Relaxed structures: BaSr5Mg4

One point defect at a time was put into BaSr5Mg4: Sr vacancy (site 1 of 3); Sr interstitial. The perfect cell has 40 atoms. Its lattice was held, and the atoms relaxed.

BaSr5Mg4 (P4/mmm), relaxed in r2SCAN:
{"group": "P4/mmm", "cell": {"a": 4.213, "c": 23.528}, "sites": [["Ba", "1a", 0, 0, 0], ["Mg", "2g", 0, 0, 0.2343], ["Mg", "2g", 0, 0, 0.4124], ["Sr", "1d", 0.5, 0.5, 0.5], ["Sr", "2h", 0.5, 0.5, 0.1455], ["Sr", "2h", 0.5, 0.5, 0.3231]]}

BaSr5Mg4 (P4/mmm), relaxed in PBEsol:
{"group": "P4/mmm", "cell": {"a": 4.145, "c": 22.852}, "sites": [["Ba", "1a", 0, 0, 0], ["Mg", "2g", 0, 0, 0.231], ["Mg", "2g", 0, 0, 0.4115], ["Sr", "1d", 0.5, 0.5, 0.5], ["Sr", "2h", 0.5, 0.5, 0.1412], ["Sr", "2h", 0.5, 0.5, 0.3208]]}

A neutral Sr vacancy (site 1 of 3) in BaSr5Mg4 (P4/mmm), 40-atom cell, relaxed in r2SCAN:
{"group": "I4/mmm", "cell": {"a": 8.425, "c": 47.056}, "sites": [["Ba", "8f", 0.25, 0.25, 0.25], ["Mg", "16m", 0.1994, 0.1994, 0.4628], ["Mg", "16m", 0.2395, 0.2395, 0.1326], ["Sr", "2a", 0, 0, 0], ["Sr", "4c", 0, 0.5, 0], ["Sr", "4e", 0, 0, 0.0832], ["Sr", "4e", 0, 0, 0.1781], ["Sr", "4e", 0, 0, 0.3227], ["Sr", "4e", 0, 0, 0.4065], ["Sr", "8g", 0, 0.5, 0.0859], ["Sr", "8g", 0, 0.5, 0.1767]]}

A neutral Sr vacancy (site 1 of 3) in BaSr5Mg4 (P4/mmm), 40-atom cell, relaxed in PBEsol:
{"group": "I4/mmm", "cell": {"a": 8.29, "c": 45.704}, "sites": [["Ba", "8f", 0.25, 0.25, 0.25], ["Mg", "16m", 0.2059, 0.2059, 0.4616], ["Mg", "16m", 0.2398, 0.2398, 0.1341], ["Sr", "2a", 0, 0, 0], ["Sr", "4c", 0, 0.5, 0], ["Sr", "4e", 0, 0, 0.0841], ["Sr", "4e", 0, 0, 0.1801], ["Sr", "4e", 0, 0, 0.3208], ["Sr", "4e", 0, 0, 0.4057], ["Sr", "8g", 0, 0.5, 0.0872], ["Sr", "8g", 0, 0.5, 0.1789]]}

A neutral Sr interstitial in BaSr5Mg4 (P4/mmm), 40-atom cell, relaxed in r2SCAN:
41
Lattice="0 8.4254 0 -8.4254 0 0 4.2127 4.2127 23.5278" pbc="T T T"
Ba -3.535 3.535 1.54
Sr -6.252 6.252 3.349
Sr -6.408 1.981 3.534
Sr -1.981 6.408 3.534
Sr -1.793 1.793 3.924
Mg -4.114 4.114 5.396
Mg 0.057 4.295 5.607
Mg -4.295 8.369 5.607
Mg 0.251 8.175 5.763
Sr -6.29 2.114 7.656
Sr -2.057 2.057 7.704
Sr -6.197 6.197 7.704
Sr -2.114 6.29 7.656
Mg -0.01 4.232 9.739
Mg -4.232 8.436 9.739
Mg 0.06 8.365 9.682
Mg -4.165 4.165 9.755
Sr -2.11 2.11 11.761
Sr 2.091 2.126 11.761
Sr -2.126 6.334 11.761
Sr 2.104 6.322 11.767
Mg -0.046 8.471 13.749
Mg -0.028 4.242 13.787
Mg -4.264 4.264 13.847
Mg -4.242 8.454 13.787
Sr 1.985 6.441 15.832
Sr -2.16 10.586 15.836
Sr -2.128 6.391 15.857
Sr 2.035 10.553 15.857
Mg -4.413 4.413 17.751
Mg 0.016 4.3 17.894
Mg -4.3 8.409 17.894
Mg -0.102 8.528 18.146
Sr -2.374 10.799 19.703
Sr -2.257 6.281 19.962
Sr 2.144 10.683 19.962
Sr 2.039 6.386 20.112
Sr -0.518 8.943 22.151
Ba 0.084 4.256 23.518
Ba 4.17 8.341 23.518
Ba -4.14 12.565 23.51

A neutral Sr interstitial in BaSr5Mg4 (P4/mmm), 40-atom cell, relaxed in PBEsol:
41
Lattice="0 8.2903 0 -8.2903 0 0 4.1452 4.1452 22.8519" pbc="T T T"
Ba -3.381 3.381 1.493
Sr -6.119 6.119 3.11
Sr -6.297 1.959 3.308
Sr -1.959 6.297 3.308
Sr -1.715 1.715 3.776
Mg -4.016 4.016 5.188
Mg 0.052 4.237 5.36
Mg -4.237 8.239 5.36
Mg 0.3 7.99 5.494
Sr -2.013 2.013 7.448
Sr -6.194 2.073 7.376
Sr -6.079 6.079 7.436
Sr -2.073 6.194 7.376
Mg -0.007 4.168 9.44
Mg 0.071 8.219 9.389
Mg -4.168 8.298 9.44
Mg -4.093 4.093 9.455
Sr 2.054 2.092 11.422
Sr -2.092 6.236 11.422
Sr 2.073 6.217 11.434
Sr -2.07 10.361 11.423
Mg -0.036 4.18 13.412
Mg -4.18 8.326 13.412
Mg -0.044 8.334 13.386
Mg -4.192 4.192 13.46
Sr 1.952 6.338 15.432
Sr -2.132 10.422 15.438
Sr -2.106 6.296 15.451
Sr 1.994 10.396 15.451
Mg -4.339 4.339 17.323
Mg -0.012 4.239 17.455
Mg -4.239 8.302 17.455
Mg -0.117 8.408 17.671
Sr -2.349 10.639 19.259
Sr -2.237 6.206 19.481
Sr 2.084 10.527 19.481
Sr 1.988 6.303 19.618
Sr -0.507 8.797 21.626
Ba 0.024 4.203 22.814
Ba 4.087 8.266 22.814
Ba -4.143 12.433 22.847
